Relaxed structures: FeCo2Pt

Shear strain was applied to FeCo2Pt between [010] and [100]. The strain is the decrease of the right angle between them, in hundredths of a radian. Indices refer to the conventional cell of the ordered crystal (P2/m). On the hexagonal axes of the simpler crystal in which Fe and Pt aren't told apart, [010] is of the type <11-20>. Only the atoms relaxed in the strained cells.

FeCo2Pt (P2/m), spin-polarized, relaxed in LDA (SIESTA):
{"group": "P2/m", "cell": {"a": 4.351, "b": 2.583, "c": 4.392, "beta": 108.95}, "sites": [["Co", "1e", 0.5, 0.5, 0], ["Co", "1g", 0.5, 0, 0.5], ["Fe", "1f", 0, 0.5, 0.5], ["Pt", "1a", 0, 0, 0]]}

FeCo2Pt (P2/m), +1.12% shear strain between [010] and [100], spin-polarized, relaxed in PBEsol (GPAW):
{"group": "P-1", "cell": {"a": 2.611, "b": 4.413, "c": 4.448, "alpha": 70.94, "beta": 89.79, "gamma": 89.36}, "sites": [["Co", "1e", 0.5, 0.5, 0], ["Co", "1g", 0, 0.5, 0.5], ["Fe", "1f", 0.5, 0, 0.5], ["Pt", "1a", 0, 0, 0]]}

FeCo2Pt (P2/m), +1.12% shear strain between [010] and [100], spin-polarized, relaxed in LDA (SIESTA):
{"group": "P-1", "cell": {"a": 2.583, "b": 4.352, "c": 4.392, "alpha": 71.05, "beta": 89.79, "gamma": 89.36}, "sites": [["Co", "1e", 0.5, 0.5, 0], ["Co", "1g", 0, 0.5, 0.5], ["Fe", "1f", 0.5, 0, 0.5], ["Pt", "1a", 0, 0, 0]]}

FeCo2Pt (P2/m), +2.25% shear strain between [010] and [100], spin-polarized, relaxed in PBEsol (GPAW):
{"group": "P-1", "cell": {"a": 2.611, "b": 4.413, "c": 4.448, "alpha": 70.94, "beta": 89.58, "gamma": 88.71}, "sites": [["Co", "1e", 0.5, 0.5, 0], ["Co", "1g", 0, 0.5, 0.5], ["Fe", "1f", 0.5, 0, 0.5], ["Pt", "1a", 0, 0, 0]]}

FeCo2Pt (P2/m), +2.25% shear strain between [010] and [100], spin-polarized, relaxed in LDA (SIESTA):
{"group": "P-1", "cell": {"a": 2.583, "b": 4.352, "c": 4.392, "alpha": 71.05, "beta": 89.58, "gamma": 88.71}, "sites": [["Co", "1e", 0.5, 0.5, 0], ["Co", "1g", 0, 0.5, 0.5], ["Fe", "1f", 0.5, 0, 0.5], ["Pt", "1a", 0, 0, 0]]}

FeCo2Pt (P2/m), +3.38% shear strain between [010] and [100], spin-polarized, relaxed in PBEsol (GPAW):
{"group": "P-1", "cell": {"a": 2.611, "b": 4.413, "c": 4.448, "alpha": 70.94, "beta": 89.37, "gamma": 88.06}, "sites": [["Co", "1e", 0.5, 0.5, 0], ["Co", "1g", 0, 0.5, 0.5], ["Fe", "1f", 0.5, 0, 0.5], ["Pt", "1a", 0, 0, 0]]}

FeCo2Pt (P2/m), +3.38% shear strain between [010] and [100], spin-polarized, relaxed in LDA (SIESTA):
{"group": "P-1", "cell": {"a": 2.583, "b": 4.352, "c": 4.392, "alpha": 71.05, "beta": 89.37, "gamma": 88.06}, "sites": [["Co", "1e", 0.5, 0.5, 0], ["Co", "1g", 0, 0.5, 0.5], ["Fe", "1f", 0.5, 0, 0.5], ["Pt", "1a", 0, 0, 0]]}
